Relaxed structures from a DFT study of interstitial W in Te (P3121)

They can include metastable forms and reference structures, such as a clean host or a free molecule. Learned potentials proposed many of the starting structures, and made any amorphous part.

A periodic cell (Te117W, charge -2), relaxed in r2SCAN+rVV10:
118
Lattice="11.1806 11.6192 5.9455 -11.1806 11.6192 -5.9455 -6.7084 11.6192 11.8911" pbc="T T T"
Te -9.983 11.66 -3.965
Te -5.049 8.848 -1.959
Te -7.155 12.682 -1.994
Te -9.463 16.441 -1.97
Te -5.01 16.558 -1.951
Te -9.248 14.235 -0.096
Te -0.597 6.696 0.016
Te -5.048 6.759 0.039
Te -7.126 10.609 0.007
Te -2.758 10.602 0.007
Te -4.955 14.462 0.035
Te -0.564 14.521 0.019
Te -11.823 18.334 -0.011
Te -7.302 18.28 0.019
Te -2.806 18.425 0.033
Te -0.598 22.331 -0.009
Te -12.004 15.448 1.506
Te -7.645 15.383 1.891
Te -1.033 3.875 2.012
Te 3.544 3.853 2.001
Te 1.171 7.717 2.04
Te -3.251 7.769 2.013
Te -5.411 11.631 2.004
Te 3.456 11.552 1.97
Te -0.999 11.689 1.981
Te -3.246 15.573 2.027
Te 1.156 15.589 2.027
Te -5.55 19.343 2.017
Te -14.485 19.42 2.019
Te -10.025 19.378 1.957
Te 3.411 19.441 2.02
Te -1.024 19.456 2.015
Te -3.355 23.237 1.965
Te -9.662 16.439 3.819
Te 1.667 12.659 3.933
Te -5.206 24.245 3.914
Te -2.868 4.875 3.967
Te 3.879 8.74 3.992
Te -5.061 8.816 3.983
Te -0.628 8.826 3.951
Te -7.364 12.662 3.951
Te -2.798 12.705 3.968
Te 6.067 12.706 3.972
Te -5.084 16.546 4.004
Te -0.607 16.614 4.004
Te -7.407 20.26 3.989
Te -11.794 20.4 3.971
Te -2.883 20.425 3.983
Te 1.641 20.491 4.003
Te -0.619 24.274 3.956
Te 3.884 16.607 4.057
Te -9.879 14.325 5.661
Te -5.278 22.099 5.817
Te 1.587 10.552 5.896
Te 6.073 10.572 5.92
Te -9.525 22.139 5.905
Te -13.984 22.23 5.939
Te -0.59 22.182 5.916
Te -2.972 25.978 5.874
Te -7.311 10.629 5.958
Te -2.821 10.615 5.957
Te -5.08 14.482 6.007
Te -0.574 14.492 5.967
Te 3.853 14.466 5.987
Te 8.392 14.488 5.958
Te -11.806 18.344 5.986
Te -2.829 18.34 5.968
Te 1.648 18.399 5.987
Te -7.318 26.084 5.966
Te -7.319 18.159 6.08
Te -3.504 23.113 7.811
Te 1.319 23.094 7.793
Te -1.012 11.638 7.922
Te 3.395 11.567 7.874
Te -5.523 11.698 7.926
Te -9.986 19.382 7.937
Te -12.114 23.197 7.861
Te -7.751 23.197 7.886
Te -5.467 27.107 7.94
Te -7.655 15.51 8.006
Te -3.225 15.533 7.976
Te 1.215 15.504 7.955
Te 5.644 15.498 7.955
Te -5.52 19.335 7.951
Te -1.051 19.373 7.96
Te 3.453 19.395 7.96
Te -9.926 27.118 7.956
Te -0.998 24.003 9.615
Te 1.65 12.619 9.879
Te -2.787 12.696 9.903
Te -7.272 12.858 9.871
Te -9.419 16.573 9.926
Te -0.553 16.551 9.946
Te 3.866 16.563 9.943
Te -7.319 20.404 9.921
Te 1.633 20.466 9.913
Te -5.126 24.219 9.906
Te -9.503 24.287 9.895
Te -7.262 28.199 9.907
Te -5.108 32.152 9.934
Te -4.928 16.612 9.978
Te -2.856 20.362 9.95
W -0.808 26.453 10.031
Te -2.927 28.179 9.971
Te -4.99 14.504 11.915
Te -0.525 14.45 11.924
Te -2.828 18.248 11.937
Te 1.664 18.359 11.914
Te 6.118 18.357 11.925
Te -5.078 22.159 11.912
Te -0.614 22.092 11.964
Te -2.702 26.22 11.971
Te -5.166 30.139 11.966
Te 1.111 23.315 13.847
Te -1.032 19.282 13.94
Te 3.442 19.419 13.896
Te -0.942 27.257 14.093
Te 1.667 20.481 15.866

A periodic cell (Te54W, charge -1, net moment 1 μB), relaxed in r2SCAN+rVV10:
55
Lattice="-13.4167 0 0 -6.7084 -11.6192 0 -6.7084 3.8731 11.8911" pbc="T T T"
Te -11.761 -5.021 0.049
Te -3.032 -4.896 0.036
Te -13.986 -1.058 0.006
Te -5.162 -1.119 0.007
Te -14.037 -8.906 0.052
Te -5.327 -3.9 1.823
Te -7.826 -7.789 1.933
Te -16.663 -7.639 1.903
Te -7.701 0.128 1.949
Te -12.168 -7.709 1.953
Te -9.812 -3.862 1.984
Te -14.32 -3.828 1.97
Te -12.142 0.037 1.952
Te -3.375 -0.007 1.976
Te -7.228 -2.677 3.624
Te -18.427 -6.536 3.803
Te -9.501 1.235 3.824
Te -9.585 -6.762 3.887
Te -13.915 -6.521 3.901
Te -16.126 -2.849 3.904
Te -11.629 -2.829 3.903
Te -13.966 1.029 3.89
Te -5.129 0.984 3.92
Te -7.292 -4.599 5.819
Te -9.683 -8.948 5.872
Te -18.463 -8.74 5.856
Te -13.978 -8.681 5.861
Te -16.048 -4.972 5.871
Te -14.005 -1.089 5.896
Te -11.622 -4.871 5.973
Te -9.541 -1.101 6.013
Te -18.789 -1.455 6.06
W -7.66 -2.531 7.583
Te -21.251 -7.808 7.813
Te -16.762 -7.731 7.896
Te -12.191 -7.73 7.893
Te -14.335 -3.836 7.915
Te -16.892 -0.087 7.873
Te -12.22 -0.013 7.892
Te -18.736 -4.013 7.984
Te -7.863 0.179 7.995
Te -9.867 -3.942 8.161
Te -18.577 -6.636 9.799
Te -16.237 -2.827 9.817
Te -14.11 1.019 9.79
Te -22.919 -6.803 9.865
Te -13.947 -6.688 9.864
Te -11.871 -2.68 9.928
Te -18.509 1.005 9.88
Te -9.745 1.193 9.991
Te -20.725 -2.538 10.163
Te -14.109 -1.123 11.692
Te -16.287 -5.014 11.849
Te -11.784 -4.88 11.857
Te -16.278 2.733 11.885

A periodic cell (Te54W, charge -1, net moment 1 μB), relaxed in r2SCAN+rVV10 with forces of up to 0.14 eV/Å left:
55
Lattice="-13.4167 0 0 -6.7084 -11.6192 0 -6.7084 3.8731 11.8911" pbc="T T T"
Te -5.099 -8.73 -0.001
Te -5.125 -1.127 0.005
Te -11.869 -4.782 0.227
Te -9.57 -8.843 0.367
Te -7.777 0.06 1.937
Te -16.654 -7.668 1.984
Te -14.501 -3.829 2.02
Te -5.491 -3.83 1.955
Te -12.25 0.085 1.968
Te -7.63 -7.505 2.109
Te -9.797 -3.67 2.119
Te -3.318 -0.227 2.052
Te -11.783 -7.883 2.294
Te -18.385 -6.622 3.939
Te -13.934 -6.619 3.886
Te -16.288 -2.783 3.947
Te -7.207 -2.771 3.935
Te -13.999 1.064 3.939
Te -9.51 1.118 3.904
Te -9.399 -6.531 4.034
Te -11.697 -2.727 3.951
Te -5.08 0.884 3.968
Te -14.021 -8.716 5.897
Te -7.37 -5.057 5.879
Te -16.229 -5.005 5.946
Te -18.567 -1.197 5.945
Te -14.061 -1.074 5.936
Te -9.554 -0.992 5.94
Te -23.078 -8.911 6.033
Te -18.508 -8.803 5.951
Te -11.88 -4.908 5.951
Te -18.759 -3.996 7.705
Te -16.737 0.279 7.849
Te -21.272 -7.674 7.919
Te -16.709 -7.74 7.917
Te -12.272 -7.569 7.898
Te -10.075 -3.791 7.906
Te -12.263 0.078 7.917
Te -7.754 0.156 7.899
Te -14.603 -3.844 7.991
Te -20.466 -2.902 9.707
Te -16.541 -2.473 9.716
Te -23.055 -6.67 9.845
Te -14.067 -6.567 9.845
Te -18.483 1.254 9.798
Te -18.46 -6.67 9.854
Te -11.771 -2.738 9.88
Te -14.017 1.121 9.861
Te -9.52 1.116 9.864
W -18.369 -3.396 11.56
Te -20.659 -4.818 11.819
Te -22.935 -1.03 11.869
Te -14.115 -1.039 11.87
Te -16.329 2.816 11.868
Te -7.328 2.873 11.878

A periodic cell (Te54W, charge +1, net moment 1 μB), relaxed in r2SCAN+rVV10 with forces of up to 0.13 eV/Å left:
55
Lattice="-13.4167 0 0 -6.7084 -11.6192 0 -6.7084 3.8731 11.8911" pbc="T T T"
Te -9.513 -8.83 0.011
Te -11.803 -4.92 0.001
Te -16.292 -5.142 0.134
Te -7.311 -5.076 0.083
Te -13.905 -0.996 0.075
Te -5.167 -1.275 0.441
Te -12.173 -7.738 1.947
Te -16.687 -7.796 1.996
Te -7.725 -7.773 1.996
Te -14.467 -3.9 2.003
Te -10.009 -3.855 1.977
Te -12.058 0.015 2.034
Te -7.751 0.044 2.035
Te -5.532 -4.066 2.084
Te -3.075 0.11 2.134
Te -18.513 -6.752 3.919
Te -13.931 -6.735 3.913
Te -9.509 -6.687 3.914
Te -16.264 -2.826 3.919
Te -11.774 -2.811 3.939
Te -7.331 -2.798 3.94
Te -5.057 1.105 3.926
Te -13.954 1.019 3.958
Te -9.491 1.097 3.999
Te -18.643 -8.997 5.838
Te -13.975 -8.837 5.935
Te -9.607 -8.834 5.893
Te -11.77 -4.96 5.942
Te -16.252 -4.878 5.923
Te -7.331 -4.929 5.933
Te -14.066 -1.082 5.852
Te -5.208 -1.039 5.924
Te -9.515 -1.084 5.951
Te -21.187 -7.731 7.837
Te -16.794 -7.897 7.899
Te -12.175 -7.727 7.93
Te -9.976 -3.869 7.922
Te -14.454 -3.804 7.908
Te -18.975 -3.692 7.851
Te -16.786 0.04 7.864
Te -7.752 0.027 7.909
Te -12.041 0.179 8.055
Te -22.887 -6.696 9.842
Te -18.499 -6.598 9.755
W -11.612 2.332 9.833
Te -13.945 -6.716 9.88
Te -11.708 -2.854 9.898
Te -20.702 -2.787 9.852
Te -16.19 -2.811 9.883
Te -13.978 1.01 9.943
Te -18.465 1.077 9.866
Te -9.304 1.051 10.177
Te -20.662 -4.963 11.845
Te -25.176 -5.011 11.881
Te -16.225 2.812 11.869

A periodic cell (Te54W, charge +1, net moment 1 μB), relaxed in r2SCAN+rVV10:
55
Lattice="-13.4167 0 0 -6.7084 -11.6192 0 -6.7084 3.8731 11.8911" pbc="T T T"
Te -5.212 -8.764 0.006
Te -11.671 -4.943 0.045
Te -5.144 -1.159 0.034
Te -9.615 -8.885 0.062
Te -13.969 -8.752 0.061
Te -9.615 -1.021 0.053
Te -9.68 -3.9 1.824
Te -12.236 0.244 1.858
Te -16.767 -7.669 1.982
Te -7.804 -7.745 2.005
Te -14.518 -3.923 1.951
Te -5.367 -3.936 1.993
Te -3.323 -0.027 2.012
Te -7.74 0.092 1.963
Te -12.18 -7.71 2.052
Te -11.814 -2.533 3.43
Te -16.251 -10.288 3.788
Te -7.128 -2.928 3.931
Te -13.998 1.076 3.883
Te -18.512 -6.688 3.98
Te -9.518 -6.719 3.994
Te -13.947 -6.634 3.995
Te -16.237 -2.908 3.954
Te -5.055 1.018 3.967
Te -9.156 -0.954 5.661
W -11.414 -2.296 5.939
Te -13.908 -1.209 5.883
Te -18.521 -8.869 5.956
Te -22.97 -8.838 5.998
Te -14.021 -8.795 5.993
Te -16.321 -5.04 6.001
Te -20.715 -4.934 6.017
Te -18.435 -1.077 6.013
Te -11.782 -4.918 6.142
Te -12.045 -0.279 7.738
Te -12.261 -7.852 8.005
Te -21.174 -7.794 8.001
Te -16.756 -7.782 7.957
Te -14.577 -3.975 8.023
Te -18.887 -3.864 7.99
Te -16.664 0.015 8.028
Te -7.692 0.062 7.985
Te -10.074 -3.681 8.051
Te -22.936 -6.718 9.937
Te -18.503 -6.745 9.926
Te -14.052 -6.736 9.9
Te -20.608 -2.77 9.948
Te -18.481 1.055 9.93
Te -9.523 1.063 9.875
Te -16.326 -2.877 9.958
Te -11.984 -2.651 9.97
Te -14.037 1.084 10.065
Te -9.584 -1.112 11.863
Te -14.06 -1.04 11.862
Te -7.354 2.758 11.887

A periodic cell (Te54W, charge +1, net moment 1 μB), relaxed in r2SCAN+rVV10:
55
Lattice="-13.4167 0 0 -6.7084 -11.6192 0 -6.7084 3.8731 11.8911" pbc="T T T"
Te -5.269 -8.733 -0.001
Te -13.963 -1.022 0.002
Te -10.231 -4 1.794
Te -16.834 -7.711 1.932
Te -12.199 -7.731 1.938
Te -5.461 -3.828 1.949
Te -7.79 0.041 1.943
Te -3.271 0.015 1.939
Te -12.248 0.251 1.933
Te -7.881 -7.626 1.973
Te -14.208 -3.914 2.011
W -11.98 -5.372 3.553
Te -11.713 -2.647 3.812
Te -14.123 -6.966 3.932
Te -18.489 -6.641 3.936
Te -16.049 -2.918 3.947
Te -7.247 -2.817 3.873
Te -9.503 1 3.947
Te -5.01 1.011 3.905
Te -14.014 1.134 3.91
Te -9.567 -6.537 4.109
Te -18.534 -8.787 5.941
Te -16.175 -4.985 5.922
Te -20.694 -4.878 5.942
Te -9.557 -1.196 5.928
Te -18.438 -1.119 5.882
Te -13.957 -1.035 5.909
Te -14.043 -9.071 6.048
Te -9.65 -8.842 6.01
Te -12.09 -5.064 6.118
Te -21.244 -7.7 7.901
Te -16.745 -7.745 7.922
Te -18.857 -3.869 7.892
Te -9.944 -3.815 7.937
Te -7.703 -0.084 7.922
Te -16.675 0.01 7.853
Te -12.173 0.052 7.885
Te -12.276 -7.842 7.983
Te -14.423 -3.793 7.986
Te -20.753 -2.854 9.763
Te -18.501 1.097 9.755
Te -13.93 1.075 9.834
Te -18.482 -6.676 9.86
Te -14.048 -6.692 9.892
Te -22.992 -6.616 9.86
Te -16.21 -2.723 9.885
Te -11.74 -2.732 9.861
Te -9.429 0.943 9.909
Te -18.687 -1.158 11.584
Te -20.867 -4.952 11.757
Te -13.926 -1.032 11.837
Te -16.271 -4.862 11.861
Te -22.91 -1.179 11.867
Te -11.762 2.797 11.871
Te -16.283 2.882 11.851

A periodic cell (Te54W, charge +4), relaxed in HSE06:
55
Lattice="-13.4167 0 0 -6.7084 -11.6192 0 -6.7084 3.8731 11.8911" pbc="T T T"
Te -9.574 -8.834 0
Te -16.108 -4.88 0.04
Te -11.778 -4.918 0.027
Te -5.069 -1.041 0.098
W -16.292 -10.082 0.221
Te -9.518 -1.11 0.302
Te -16.809 -7.948 1.959
Te -12.364 -7.798 2.009
Te -7.903 -7.779 1.997
Te -10.035 -4.106 2.041
Te -5.457 -3.96 1.958
Te -14.417 -3.809 2.025
Te -3.276 0.017 2.022
Te -12.127 0.073 1.976
Te -7.948 0.253 2.194
Te -14.063 -6.76 3.921
Te -9.655 -6.835 3.928
Te -7.164 -2.954 3.889
Te -11.671 -2.906 3.953
Te -16.178 -2.796 3.954
Te -4.943 1.017 4.022
Te -13.969 1.116 3.958
Te -9.759 1.108 4.173
Te -18.806 -6.562 4.264
Te -22.877 -8.902 5.942
Te -14.097 -8.828 5.905
Te -20.584 -4.994 5.885
Te -11.849 -4.944 5.91
Te -13.946 -0.957 5.922
Te -16.208 -4.837 5.978
Te -18.397 -1.019 6.02
Te -18.645 -8.721 6.122
Te -9.558 -1.051 6.074
Te -21.056 -7.828 7.823
Te -12.323 -7.783 7.833
Te -10.051 -3.79 7.836
Te -14.507 -3.804 7.93
Te -12.256 0.083 7.943
Te -16.7 -7.76 7.986
Te -18.833 -3.861 7.952
Te -16.646 -0.01 7.978
Te -7.761 0.03 8.003
Te -23.198 -6.519 9.569
Te -20.723 -2.792 9.725
Te -11.684 -2.654 9.781
Te -18.408 -6.815 9.939
Te -13.939 -6.725 9.867
Te -16.27 -2.861 9.89
Te -13.964 1.012 9.941
Te -9.455 1.049 9.98
Te -18.329 1.063 9.959
Te -20.62 -4.98 11.678
Te -11.874 -4.775 11.791
Te -13.921 -1.108 11.868
Te -20.592 2.888 11.885

A periodic cell (Te54W, charge +3, net moment 1 μB), relaxed in HSE06:
55
Lattice="-13.4167 0 0 -6.7084 -11.6192 0 -6.7084 3.8731 11.8911" pbc="T T T"
Te -16.114 -4.856 0.026
Te -11.775 -4.935 0.034
Te -5.042 -1.026 0.086
W -16.3 -10.089 0.259
Te -9.499 -1.146 0.297
Te -16.795 -7.828 1.953
Te -12.352 -7.788 2.032
Te -7.893 -7.776 1.989
Te -10.028 -4.122 2.05
Te -5.46 -3.94 1.95
Te -14.419 -3.813 2.019
Te -3.251 0.017 2.021
Te -12.126 0.074 1.97
Te -7.925 0.192 2.182
Te -9.636 -6.851 3.95
Te -7.163 -2.984 3.904
Te -16.176 -2.801 3.946
Te -13.945 1.117 3.93
Te -14.048 -6.756 3.956
Te -11.675 -2.932 3.954
Te -4.923 1.012 4.016
Te -9.728 1.073 4.142
Te -18.736 -6.643 4.197
Te -14.106 -8.843 5.92
Te -20.577 -5.023 5.89
Te -11.826 -4.947 5.931
Te -13.946 -0.958 5.905
Te -22.892 -8.876 6.001
Te -16.219 -4.848 5.965
Te -18.393 -1.027 6.008
Te -18.625 -8.756 6.09
Te -9.555 -1.073 6.051
Te -12.354 -7.813 7.844
Te -10.035 -3.752 7.836
Te -21.163 -7.742 7.942
Te -18.87 -3.867 7.946
Te -14.525 -3.811 7.924
Te -12.249 0.084 7.928
Te -16.718 -7.754 7.955
Te -16.658 -0.016 7.982
Te -7.77 0.022 7.985
Te -23.274 -6.514 9.581
Te -20.733 -2.788 9.756
Te -11.688 -2.625 9.763
Te -18.41 -6.799 9.925
Te -13.959 -6.72 9.859
Te -16.258 -2.865 9.896
Te -13.947 1.025 9.929
Te -18.351 1.036 9.95
Te -9.457 1.071 9.953
Te -20.633 -4.966 11.72
Te -11.85 -4.726 11.804
Te -16.273 -4.961 11.888
Te -13.926 -1.079 11.87
Te -20.607 2.901 11.877

A periodic cell (Te54W, charge +2), relaxed in HSE06:
55
Lattice="-13.4167 0 0 -6.7084 -11.6192 0 -6.7084 3.8731 11.8911" pbc="T T T"
Te -9.479 -0.966 0.017
Te -10.109 -4.065 1.837
Te -16.879 -7.719 1.947
Te -7.855 -7.743 1.945
Te -14.581 -3.923 1.883
Te -5.544 -3.894 1.945
Te -3.31 -0.035 1.948
Te -12.314 0.176 1.901
Te -7.754 0.037 1.988
Te -12.1 -7.651 2.08
Te -11.765 -2.792 3.672
W -11.663 -5.417 3.838
Te -18.519 -6.718 3.941
Te -16.229 -2.892 3.882
Te -7.273 -2.893 3.895
Te -14.014 1.029 3.907
Te -9.479 1.025 3.941
Te -4.986 0.972 3.934
Te -13.965 -6.8 3.988
Te -9.333 -6.718 4.18
Te -18.533 -8.795 5.937
Te -16.255 -4.937 5.902
Te -18.459 -1.091 5.909
Te -13.946 -1.074 5.868
Te -9.514 -1.055 5.919
Te -13.977 -8.927 6.044
Te -20.634 -4.855 5.979
Te -22.987 -8.927 6.073
Te -11.941 -5.154 6.338
Te -16.788 -7.774 7.9
Te -18.87 -3.872 7.938
Te -14.567 -3.87 7.929
Te -7.794 -0.057 7.914
Te -16.735 -0.048 7.891
Te -12.244 -0.02 7.867
Te -12.276 -7.934 8.032
Te -21.2 -7.776 7.955
Te -9.863 -3.869 8.052
Te -20.715 -2.883 9.841
Te -11.756 -2.841 9.836
Te -18.504 0.955 9.827
Te -13.955 0.955 9.84
Te -9.527 0.995 9.84
Te -18.472 -6.761 9.871
Te -22.871 -6.672 9.931
Te -14.041 -6.74 9.887
Te -16.234 -2.845 9.902
Te -20.783 -4.871 11.781
Te -18.623 -1.201 11.765
Te -13.958 -1.09 11.838
Te -9.623 -1.067 11.818
Te -16.263 -4.93 11.858
Te -11.912 -4.857 11.879
Te -11.771 2.799 11.876
Te -7.303 2.857 11.875

A periodic cell (Te54W, charge +1, net moment 1 μB), relaxed in HSE06:
55
Lattice="-13.4167 0 0 -6.7084 -11.6192 0 -6.7084 3.8731 11.8911" pbc="T T T"
Te -11.755 -4.944 0.029
Te -2.908 -4.793 0.045
Te -5.464 -3.892 1.798
Te -12.225 -7.778 1.942
Te -7.822 -7.792 1.944
Te -7.732 0.06 1.875
Te -16.65 -7.733 1.965
Te -9.951 -3.9 1.954
Te -14.471 -3.805 1.97
Te -12.238 0.035 1.956
Te -3.434 -0.027 1.991
Te -7.203 -2.729 3.653
Te -9.558 -6.819 3.892
Te -18.379 -6.746 3.916
Te -13.871 -6.638 3.907
Te -16.189 -2.923 3.945
Te -11.626 -2.839 3.915
Te -5.141 0.925 3.95
Te -13.983 1.001 3.905
Te -9.408 1.047 3.872
Te -7.299 -4.638 5.775
Te -18.456 -8.775 5.917
Te -9.593 -8.847 5.909
Te -13.922 -8.644 5.913
Te -16.061 -4.996 5.909
Te -11.6 -4.812 5.938
Te -14.012 -1.052 5.902
Te -5.28 -1.304 5.982
Te -9.589 -0.978 6.018
W -7.668 -2.441 7.462
Te -18.862 -3.972 7.788
Te -21.255 -7.782 7.851
Te -16.754 -7.734 7.917
Te -12.205 -7.703 7.932
Te -14.425 -3.866 7.905
Te -16.926 -0.11 7.9
Te -12.328 0.014 7.895
Te -7.91 0.227 7.969
Te -9.872 -3.944 8.099
Te -18.512 -6.664 9.824
Te -16.223 -2.913 9.828
Te -14.089 0.994 9.815
Te -22.903 -6.802 9.878
Te -13.944 -6.682 9.875
Te -11.725 -2.736 9.939
Te -18.528 0.97 9.88
Te -9.7 1.159 10.016
Te -20.741 -2.54 10.074
Te -13.973 -1.074 11.773
Te -16.24 -4.955 11.856
Te -20.723 -4.949 11.887
Te -25.126 -4.825 11.875
Te -16.241 2.788 11.866
Te -11.846 2.891 11.851
Te -7.283 2.903 11.887

A periodic cell (Te54W), relaxed in HSE06:
55
Lattice="-13.4167 0 0 -6.7084 -11.6192 0 -6.7084 3.8731 11.8911" pbc="T T T"
Te -14.068 -8.799 0.016
Te -11.662 -4.912 0.049
Te -5.486 -3.904 1.799
Te -14.464 -3.841 1.932
Te -12.237 0.027 1.947
Te -7.761 0.121 1.892
Te -12.271 -7.772 1.953
Te -7.82 -7.78 1.965
Te -16.668 -7.657 1.955
Te -9.906 -3.87 1.984
Te -3.451 -0.04 2
Te -7.215 -2.736 3.635
Te -9.433 1.099 3.846
Te -9.578 -6.825 3.898
Te -18.397 -6.68 3.912
Te -13.903 -6.621 3.916
Te -16.172 -2.936 3.914
Te -11.669 -2.868 3.902
Te -13.974 1 3.898
Te -5.14 0.858 3.988
Te -7.274 -4.595 5.764
Te -9.604 -8.85 5.9
Te -18.457 -8.731 5.912
Te -13.955 -8.639 5.911
Te -16.09 -4.949 5.931
Te -14.009 -1.059 5.888
Te -9.569 -1.081 5.928
Te -11.601 -4.814 5.962
Te -18.718 -1.404 6.031
W -7.715 -2.476 7.47
Te -21.259 -7.772 7.838
Te -16.78 -7.711 7.928
Te -12.228 -7.713 7.927
Te -14.371 -3.859 7.908
Te -16.92 -0.132 7.878
Te -12.309 0 7.872
Te -7.988 0.176 7.926
Te -18.885 -3.931 8.02
Te -9.84 -3.926 8.1
Te -14.081 0.98 9.797
Te -22.907 -6.774 9.86
Te -18.534 -6.692 9.862
Te -13.944 -6.685 9.88
Te -16.124 -2.883 9.85
Te -11.764 -2.739 9.914
Te -18.505 0.956 9.862
Te -20.488 -2.547 10.028
Te -9.721 1.128 9.987
Te -14 -1.072 11.762
Te -16.224 -4.933 11.866
Te -11.714 -4.796 11.878
Te -9.593 -0.991 11.862
Te -16.233 2.829 11.866
Te -11.853 2.847 11.879
Te -7.287 2.891 11.88

A periodic cell (Te54W, charge -1, net moment 1 μB), relaxed in HSE06:
55
Lattice="-13.4167 0 0 -6.7084 -11.6192 0 -6.7084 3.8731 11.8911" pbc="T T T"
Te -9.493 -8.775 0.015
Te -11.812 -4.921 0.03
Te -7.293 -4.869 0.025
Te -18.532 -9.194 0.073
Te -9.488 -0.609 0.068
Te -14.159 -9.014 0.152
W -16.355 -9.934 1.751
Te -3.127 -0.056 1.938
Te -7.734 -7.725 1.987
Te -10.072 -3.852 1.981
Te -14.501 -3.834 1.975
Te -5.595 -3.825 2.026
Te -7.501 0.012 2.002
Te -12.273 -7.755 2.072
Te -11.993 0.107 2.125
Te -16.608 -7.395 2.233
Te -9.484 -6.722 3.922
Te -4.926 0.972 3.908
Te -13.881 -6.708 4.02
Te -11.745 -2.856 3.964
Te -16.198 -2.832 3.954
Te -7.327 -2.737 3.953
Te -13.882 1.1 3.982
Te -18.585 -6.561 4.119
Te -9.572 1.383 4.304
Te -22.915 -8.775 5.9
Te -13.947 -8.806 6.009
Te -18.589 -8.593 6.036
Te -11.775 -4.946 5.968
Te -16.202 -4.824 6.002
Te -7.394 -4.836 5.966
Te -9.597 -1.185 6.027
Te -18.448 -1.028 5.982
Te -13.95 -0.924 5.957
Te -21.122 -7.739 7.846
Te -10.008 -3.884 7.941
Te -7.84 -0.088 7.93
Te -12.185 -7.8 8.027
Te -16.622 -7.689 7.974
Te -19.098 -3.872 7.997
Te -14.439 -3.83 7.98
Te -16.743 0.02 7.966
Te -12.202 0.014 7.98
Te -22.852 -6.548 9.713
Te -9.625 0.89 9.85
Te -14.083 -6.969 9.908
Te -18.373 -6.814 9.938
Te -16.192 -2.851 9.906
Te -18.533 1 9.921
Te -13.941 1.045 9.912
Te -11.701 -3.105 10.026
Te -20.793 -2.92 9.971
Te -7.41 2.596 11.801
Te -9.597 -1.081 11.88
Te -11.569 2.728 11.874

A periodic cell (Te54W, charge -2), relaxed in HSE06:
55
Lattice="-13.4167 0 0 -6.7084 -11.6192 0 -6.7084 3.8731 11.8911" pbc="T T T"
Te -18.621 -8.974 0.037
Te -9.467 -1.024 0.01
Te -5.035 -0.983 0.001
Te -13.884 -8.602 0.065
Te -14.086 -1.262 0.053
Te -14.388 -3.986 1.788
Te -16.944 -7.776 1.947
Te -7.802 -7.488 1.902
Te -5.597 -3.837 1.933
Te -12.42 0.215 1.897
Te -7.76 0.084 1.973
Te -3.258 0.123 1.99
Te -12.19 -7.526 2.051
Te -10.188 -3.719 2.076
Te -20.837 -10.366 3.8
Te -18.679 -6.801 3.878
Te -9.511 -6.514 3.867
Te -7.235 -2.793 3.91
Te -9.514 1.046 3.916
Te -4.987 1.131 3.913
Te -14.095 -6.461 4.015
Te -15.893 -3.172 3.97
Te -12.062 -2.569 3.955
W -13.813 -4.117 5.674
Te -18.783 -9.007 5.779
Te -9.482 -8.693 5.908
Te -20.658 -4.83 5.93
Te -9.519 -1.038 5.939
Te -4.992 -0.957 5.891
Te -14.015 -8.781 5.997
Te -16.293 -5.246 6.02
Te -14.107 -1.421 6.038
Te -11.506 -5.145 6.23
Te -12.279 -0.031 7.835
Te -16.866 -7.932 7.866
Te -21.173 -7.693 7.898
Te -18.837 -3.823 7.905
Te -16.672 0.039 7.878
Te -7.75 0.032 7.896
Te -12.302 -7.895 7.975
Te -9.781 -3.716 8.086
Te -13.97 -4.199 8.283
Te -16.099 -2.848 9.746
Te -13.924 1.007 9.802
Te -9.469 1 9.845
Te -14.047 -6.907 9.904
Te -18.432 -6.764 9.859
Te -22.832 -6.704 9.903
Te -20.508 -2.717 9.894
Te -18.386 1.043 9.864
Te -11.505 -2.726 9.977
Te -16.243 -4.756 11.83
Te -9.572 -1.197 11.807
Te -18.343 -1.028 11.862
Te -14.046 -1.042 11.86

A periodic cell (Te54W, charge +2, net moment 2 μB), relaxed in HSE06:
55
Lattice="-13.4167 0 0 -6.7084 -11.6192 0 -6.7084 3.8731 11.8911" pbc="T T T"
Te -14.029 -1.06 0.022
Te -9.489 -0.937 0.002
Te -10.152 -4.054 1.795
Te -7.771 -7.77 1.9
Te -14.513 -3.896 1.927
Te -12.309 0.125 1.924
Te -16.856 -7.711 1.964
Te -12.258 -7.743 2.011
Te -5.51 -3.876 1.953
Te -7.769 0.034 1.984
Te -3.304 -0.026 1.952
W -11.607 -5.501 3.717
Te -11.688 -2.834 3.76
Te -16.192 -2.878 3.908
Te -7.264 -2.882 3.885
Te -14.005 1.01 3.922
Te -9.496 1.033 3.93
Te -4.994 0.972 3.933
Te -13.976 -6.86 4.029
Te -18.496 -6.71 3.956
Te -9.3 -6.789 4.136
Te -18.516 -8.791 5.947
Te -16.218 -4.901 5.946
Te -18.463 -1.089 5.899
Te -13.961 -1.066 5.892
Te -9.548 -1.055 5.905
Te -20.628 -4.832 5.965
Te -13.993 -9.003 6.105
Te -22.995 -8.944 6.083
Te -11.909 -5.133 6.306
Te -21.197 -7.781 7.938
Te -16.775 -7.77 7.917
Te -18.886 -3.854 7.93
Te -9.978 -3.773 7.928
Te -7.817 -0.06 7.905
Te -16.746 -0.042 7.893
Te -12.243 -0.008 7.874
Te -14.534 -3.844 7.958
Te -12.336 -7.962 8.064
Te -20.73 -2.864 9.816
Te -18.526 0.951 9.837
Te -18.464 -6.754 9.874
Te -14.056 -6.782 9.915
Te -22.852 -6.653 9.915
Te -16.244 -2.822 9.898
Te -11.766 -2.77 9.852
Te -13.952 0.972 9.851
Te -9.527 1 9.861
Te -20.844 -4.908 11.734
Te -18.665 -1.18 11.714
Te -13.924 -1.06 11.847
Te -16.276 -4.888 11.888
Te -11.886 -4.833 11.89
Te -9.56 -1.053 11.854
Te -11.762 2.814 11.879
